Relaxed structures: BiSeCl

Films of BiSeCl with (001) faces were cut to different thicknesses. Each has the bulk's composition, and bare surfaces. Indices refer to the conventional cell of the ordered crystal (Pnma). The in-plane lattice was held at the bulk's, and all atoms relaxed.

BiSeCl (Pnma), relaxed in PBEsol (Quantum ESPRESSO):
{"group": "Pnma", "cell": {"a": 12.758, "b": 4.072, "c": 7.241}, "sites": [["Bi", "4c", 0.1224, 0.25, 0.9136], ["Cl", "4c", 0.2417, 0.25, 0.5709], ["Se", "4c", 0.0031, 0.25, 0.241]]}

The (001) surface of BiSeCl (Pnma), 7.5 Å film, relaxed in PBEsol (Quantum ESPRESSO):
12
Lattice="12.8182 0 0 0 4.0722 0 0 0 20.2056" pbc="T T F"
Se 0.012 1.018 6.542
Cl 3.144 3.054 7.634
Bi 11.315 3.054 7.769
Bi 1.681 1.018 8.819
Cl 9.501 1.018 8.859
Se 12.801 3.054 10.001
Se 6.392 3.054 10.205
Cl 3.092 1.018 11.346
Bi 8.09 1.018 11.387
Bi 4.906 3.054 12.437
Cl 9.553 3.054 12.572
Se 6.421 1.018 13.664

The (001) surface of BiSeCl (Pnma), 11.2 Å film, relaxed in PBEsol (Quantum ESPRESSO):
18
Lattice="12.8182 0 0 0 4.0722 0 0 0 23.946" pbc="T T F"
Se 0.04 1.018 6.6
Cl 3.174 3.054 7.715
Bi 11.336 3.054 7.825
Bi 1.695 1.018 8.88
Cl 9.524 1.018 8.885
Se 12.815 3.054 10.068
Se 6.389 3.054 10.236
Cl 3.118 1.018 11.4
Bi 7.983 1.018 11.36
Cl 9.7 3.054 12.546
Bi 4.836 3.054 12.586
Se 6.429 1.018 13.71
Se 0.003 1.018 13.878
Cl 3.294 3.054 15.061
Bi 11.123 3.054 15.066
Bi 1.482 1.018 16.121
Cl 9.644 1.018 16.23
Se 12.778 3.054 17.346

The (001) surface of BiSeCl (Pnma), 15.0 Å film, relaxed in PBEsol (Quantum ESPRESSO):
24
Lattice="12.8182 0 0 0 4.0722 0 0 0 27.6863" pbc="T T F"
Se 0.035 1.018 6.646
Cl 3.175 3.054 7.75
Bi 11.332 3.054 7.873
Bi 1.697 1.018 8.919
Cl 9.521 1.018 8.939
Se 0.002 3.054 10.109
Se 6.363 3.054 10.285
Bi 7.966 1.018 11.405
Cl 3.093 1.018 11.46
Bi 4.822 3.054 12.636
Cl 9.669 3.054 12.584
Se 6.415 1.018 13.763
Se 0.006 1.018 13.923
Cl 3.26 3.054 15.102
Bi 11.231 3.054 15.051
Cl 9.502 1.018 16.226
Bi 1.557 1.018 16.281
Se 12.772 3.054 17.401
Se 6.412 3.054 17.577
Cl 3.112 1.018 18.748
Bi 8.107 1.018 18.767
Bi 4.923 3.054 19.813
Cl 9.584 3.054 19.936
Se 6.444 1.018 21.041
